AlCN2 (P63/mmc)

AlCN2 was modelled from InCN2 (P63/mmc) by replacing In by Al.

We optimised the atoms and lattice with plane-wave PBEsol in VASP, keeping the symmetry. For comparison we relaxed it with the machine-learned potential PET-OMAD-S.

Computing times, on virtual CPUs of a shared server
Method | k-points | One run
PBEsol (VASP) | 12×12×4 | 89 s on 1 CPU
PET-OMAD-S | n/a | under 1 s on 1 CPU
One run is the wall time to compute the 8-atom cell from scratch, at fixed geometry with those k-points, plus any analysis of its bands, orbitals and charges, which differs between methods.

A machine-learned potential finds that this structure, once disturbed, distorts and gains at least 261 meV per atom. The density of states is a broadened average over interpolated bands, and can be 20% or more from the value at the Fermi level itself. In a related crystal, the density of states at E_F still moved on a denser k-mesh. The formation energy's elemental references include diamond-cubic C.

Property | PBEsol | PET-OMAD-S
Formation energy (eV/atom) | −0.322 | −0.258
Volume per atom (Å³) | 8.90 | 8.87
Bulk modulus (GPa) | n/a | 193
Density of states at E_F (states/eV per atom) | 0.31 | n/a

It has no band gap in PBEsol, and the states at the Fermi level are mainly C p and N p.

At 0 K, PET-OMAD-S finds it unstable, with imaginary vibration in a supercell of 32 atoms (down to 983i cm⁻¹).

The crystal is hexagonal (P63/mmc). Its primitive cell in extended XYZ format, in Å:
8
Lattice="2.9433 0 0 -1.4716 2.5489 0 0 0 9.4914" pbc="T T T"
C 1.472 0.85 2.373
C 0 1.699 7.119
N 1.472 0.85 1.089
N 0 1.699 8.402
N 0 1.699 5.835
N 1.472 0.85 3.657
Al 0 0 0
Al 0 0 4.746